Relaxed structures: CrW3C2N2

Biaxial strain was applied to CrW3C2N2 in the (001) plane. Positive strain is tensile. Indices refer to the conventional cell of the ordered crystal (Fmm2). The atoms and the rest of the lattice relaxed, so that the only stress is the imposed one.

CrW3C2N2 (Fmm2), relaxed in r2SCAN (our DFT code):
{"group": "Fmm2", "cell": {"a": 5.562, "b": 5.69, "c": 9.906}, "sites": [["C", "8b", 0.25, 0.25, 0.332], ["Cr", "4a", 0, 0, 0.7573], ["N", "8d", 0.2483, 0, 0.083], ["W", "4a", 0, 0, 0.2498], ["W", "8c", 0, 0.2488, 0.9981]]}

CrW3C2N2 (Fmm2), relaxed in PBE (CP2K):
{"group": "Fmm2", "cell": {"a": 5.572, "b": 5.7, "c": 9.922}, "sites": [["C", "8b", 0.25, 0.25, 0.1676], ["Cr", "4a", 0, 0, 0.2431], ["N", "8d", 0.2476, 0, 0.9172], ["W", "4a", 0, 0, 0.7501], ["W", "8c", 0, 0.249, 0.002]]}

CrW3C2N2 (Fmm2), -2.4% biaxial strain in the (001) plane, relaxed in PBEsol (our DFT code):
{"group": "Fmm2", "cell": {"a": 5.409, "b": 5.53, "c": 9.995}, "sites": [["C", "8b", 0.25, 0.25, 0.3321], ["Cr", "4a", 0, 0, 0.7566], ["N", "8d", 0.2497, 0, 0.0844], ["W", "4a", 0, 0, 0.2483], ["W", "8c", 0, 0.2493, 0.9978]]}

CrW3C2N2 (Fmm2), -2.4% biaxial strain in the (001) plane, relaxed in r2SCAN (our DFT code):
{"group": "Fmm2", "cell": {"a": 5.429, "b": 5.554, "c": 10.045}, "sites": [["C", "8b", 0.25, 0.25, 0.1679], ["Cr", "4a", 0, 0, 0.242], ["N", "8d", 0.249, 0, 0.9162], ["W", "4a", 0, 0, 0.7516], ["W", "8c", 0, 0.2492, 0.0025]]}

CrW3C2N2 (Fmm2), -2.4% biaxial strain in the (001) plane, relaxed in PBE (CP2K):
{"group": "Fmm2", "cell": {"a": 5.439, "b": 5.564, "c": 10.059}, "sites": [["C", "8b", 0.25, 0.25, 0.3325], ["Cr", "4a", 0, 0, 0.7576], ["N", "8d", 0.2485, 0, 0.0836], ["W", "4a", 0, 0, 0.2486], ["W", "8c", 0, 0.2493, 0.9975]]}

CrW3C2N2 (Fmm2), -1.2% biaxial strain in the (001) plane, relaxed in PBEsol (our DFT code):
{"group": "Fmm2", "cell": {"a": 5.476, "b": 5.598, "c": 9.921}, "sites": [["C", "8b", 0.25, 0.25, 0.168], ["Cr", "4a", 0, 0, 0.2437], ["N", "8d", 0.2493, 0, 0.9161], ["W", "4a", 0, 0, 0.751], ["W", "8c", 0, 0.2492, 0.0018]]}

CrW3C2N2 (Fmm2), -1.2% biaxial strain in the (001) plane, relaxed in r2SCAN (our DFT code):
{"group": "Fmm2", "cell": {"a": 5.496, "b": 5.623, "c": 9.973}, "sites": [["C", "8b", 0.25, 0.25, 0.3321], ["Cr", "4a", 0, 0, 0.7577], ["N", "8d", 0.2487, 0, 0.0834], ["W", "4a", 0, 0, 0.2491], ["W", "8c", 0, 0.249, 0.9978]]}

CrW3C2N2 (Fmm2), -1.2% biaxial strain in the (001) plane, relaxed in PBE (CP2K):
{"group": "Fmm2", "cell": {"a": 5.506, "b": 5.632, "c": 9.988}, "sites": [["C", "8b", 0.25, 0.25, 0.3324], ["Cr", "4a", 0, 0, 0.7573], ["N", "8d", 0.2481, 0, 0.0832], ["W", "4a", 0, 0, 0.2493], ["W", "8c", 0, 0.2492, 0.9978]]}

CrW3C2N2 (Fmm2), +1.2% biaxial strain in the (001) plane, relaxed in PBEsol (our DFT code):
{"group": "Fmm2", "cell": {"a": 5.609, "b": 5.734, "c": 9.787}, "sites": [["C", "8b", 0.25, 0.25, 0.3319], ["Cr", "4a", 0, 0, 0.7555], ["N", "8d", 0.2486, 0, 0.0831], ["W", "4a", 0, 0, 0.2503], ["W", "8c", 0, 0.2489, 0.9987]]}

CrW3C2N2 (Fmm2), +1.2% biaxial strain in the (001) plane, relaxed in r2SCAN (our DFT code):
{"group": "Fmm2", "cell": {"a": 5.629, "b": 5.759, "c": 9.843}, "sites": [["C", "8b", 0.25, 0.25, 0.332], ["Cr", "4a", 0, 0, 0.7568], ["N", "8d", 0.2478, 0, 0.0827], ["W", "4a", 0, 0, 0.2504], ["W", "8c", 0, 0.2485, 0.9983]]}

CrW3C2N2 (Fmm2), +1.2% biaxial strain in the (001) plane, relaxed in PBE (CP2K):
{"group": "Fmm2", "cell": {"a": 5.639, "b": 5.769, "c": 9.861}, "sites": [["C", "8b", 0.25, 0.25, 0.3324], ["Cr", "4a", 0, 0, 0.7566], ["N", "8d", 0.2471, 0, 0.0825], ["W", "4a", 0, 0, 0.2505], ["W", "8c", 0, 0.2488, 0.9982]]}

CrW3C2N2 (Fmm2), +2.4% biaxial strain in the (001) plane, relaxed in PBEsol (our DFT code):
{"group": "Fmm2", "cell": {"a": 5.675, "b": 5.802, "c": 9.727}, "sites": [["C", "8b", 0.25, 0.25, 0.1681], ["Cr", "4a", 0, 0, 0.2448], ["N", "8d", 0.2481, 0, 0.9171], ["W", "4a", 0, 0, 0.7492], ["W", "8c", 0, 0.2486, 0.0011]]}

CrW3C2N2 (Fmm2), +2.4% biaxial strain in the (001) plane, relaxed in r2SCAN (our DFT code):
{"group": "Fmm2", "cell": {"a": 5.696, "b": 5.827, "c": 9.783}, "sites": [["C", "8b", 0.25, 0.25, 0.1679], ["Cr", "4a", 0, 0, 0.2436], ["N", "8d", 0.2473, 0, 0.9175], ["W", "4a", 0, 0, 0.749], ["W", "8c", 0, 0.2482, 0.0016]]}

CrW3C2N2 (Fmm2), +2.4% biaxial strain in the (001) plane, relaxed in PBE (CP2K):
{"group": "Fmm2", "cell": {"a": 5.706, "b": 5.838, "c": 9.803}, "sites": [["C", "8b", 0.25, 0.25, 0.3324], ["Cr", "4a", 0, 0, 0.7562], ["N", "8d", 0.2465, 0, 0.0823], ["W", "4a", 0, 0, 0.251], ["W", "8c", 0, 0.2485, 0.9983]]}

CrW3C2N2 (Fmm2), +2.4% biaxial strain in the (001) plane, other dimensions held, relaxed in PBEsol (our DFT code):
{"group": "Fmm2", "cell": {"a": 5.675, "b": 5.802, "c": 9.851}, "sites": [["C", "8b", 0.25, 0.25, 0.1678], ["Cr", "4a", 0, 0, 0.2437], ["N", "8d", 0.2471, 0, 0.9174], ["W", "4a", 0, 0, 0.7495], ["W", "8c", 0, 0.2487, 0.0015]]}

CrW3C2N2 (Fmm2), +2.4% biaxial strain in the (001) plane, other dimensions held, relaxed in r2SCAN (our DFT code):
{"group": "Fmm2", "cell": {"a": 5.696, "b": 5.827, "c": 9.905}, "sites": [["C", "8b", 0.25, 0.25, 0.1676], ["Cr", "4a", 0, 0, 0.2423], ["N", "8d", 0.2463, 0, 0.9179], ["W", "4a", 0, 0, 0.7494], ["W", "8c", 0, 0.2482, 0.002]]}

CrW3C2N2 (Fmm2), +2.4% biaxial strain in the (001) plane, other dimensions held, relaxed in PBE (CP2K):
{"group": "Fmm2", "cell": {"a": 5.706, "b": 5.838, "c": 9.921}, "sites": [["C", "8b", 0.25, 0.25, 0.3327], ["Cr", "4a", 0, 0, 0.7574], ["N", "8d", 0.2456, 0, 0.082], ["W", "4a", 0, 0, 0.2507], ["W", "8c", 0, 0.2485, 0.998]]}
